Relaxed structures: Ti2TaGe2

One point defect at a time was put into Ti2TaGe2: Ti vacancy; Ta vacancy. The perfect cell has 30 atoms. Its lattice was held, and the atoms relaxed.

A neutral Ti vacancy in Ti2TaGe2 (P4/mbm), 30-atom cell, relaxed in r2SCAN:
{"group": "Amm2", "cell": {"a": 10.391, "b": 9.615, "c": 9.615}, "sites": [["Ge", "2b", 0.5, 0, 0.1316], ["Ge", "2b", 0.5, 0, 0.8698], ["Ge", "4c", 0.1485, 0, 0.8557], ["Ge", "4c", 0.1702, 0, 0.1263], ["Ge", "4e", 0.5, 0.131, 0.5024], ["Ge", "8f", 0.1623, 0.1295, 0.5045], ["Ta", "4e", 0.5, 0.249, 0.2509], ["Ta", "8f", 0.1674, 0.2477, 0.2527], ["Ti", "2a", 0, 0, 0.321], ["Ti", "4c", 0.3298, 0, 0.6733], ["Ti", "4c", 0.3327, 0, 0.3326], ["Ti", "4d", 0, 0.1709, 0.0023], ["Ti", "8f", 0.3324, 0.1722, 0.9978]]}

A neutral Ti vacancy in Ti2TaGe2 (P4/mbm), 30-atom cell, relaxed in PBEsol:
{"group": "Amm2", "cell": {"a": 10.258, "b": 9.58, "c": 9.58}, "sites": [["Ge", "2b", 0.5, 0, 0.1317], ["Ge", "2b", 0.5, 0, 0.8696], ["Ge", "4c", 0.1463, 0, 0.8539], ["Ge", "4c", 0.1709, 0, 0.126], ["Ge", "4e", 0.5, 0.131, 0.5026], ["Ge", "8f", 0.161, 0.1294, 0.5053], ["Ta", "4e", 0.5, 0.249, 0.2509], ["Ta", "8f", 0.1675, 0.247, 0.2528], ["Ti", "2a", 0, 0, 0.3202], ["Ti", "4c", 0.3298, 0, 0.6733], ["Ti", "4c", 0.3324, 0, 0.3331], ["Ti", "4d", 0, 0.1699, 0.0037], ["Ti", "8f", 0.3322, 0.1723, 0.9971]]}

A neutral Ta vacancy in Ti2TaGe2 (P4/mbm), 30-atom cell, relaxed in r2SCAN:
{"group": "P4/m", "cell": {"a": 6.799, "c": 10.391}, "sites": [["Ge", "4j", 0.1229, 0.3604, 0], ["Ge", "8l", 0.1299, 0.3668, 0.3318], ["Ta", "1c", 0.5, 0.5, 0], ["Ta", "2g", 0, 0, 0.3471], ["Ta", "2h", 0.5, 0.5, 0.3284], ["Ti", "4k", 0.1725, 0.6685, 0.5], ["Ti", "8l", 0.1755, 0.6657, 0.165]]}

A neutral Ta vacancy in Ti2TaGe2 (P4/mbm), 30-atom cell, relaxed in PBEsol:
{"group": "P4/m", "cell": {"a": 6.774, "c": 10.258}, "sites": [["Ge", "4j", 0.1221, 0.358, 0], ["Ge", "8l", 0.1301, 0.3668, 0.332], ["Ta", "1c", 0.5, 0.5, 0], ["Ta", "2g", 0, 0, 0.3442], ["Ta", "2h", 0.5, 0.5, 0.33], ["Ti", "4k", 0.172, 0.6689, 0.5], ["Ti", "8l", 0.1761, 0.6643, 0.1656]]}
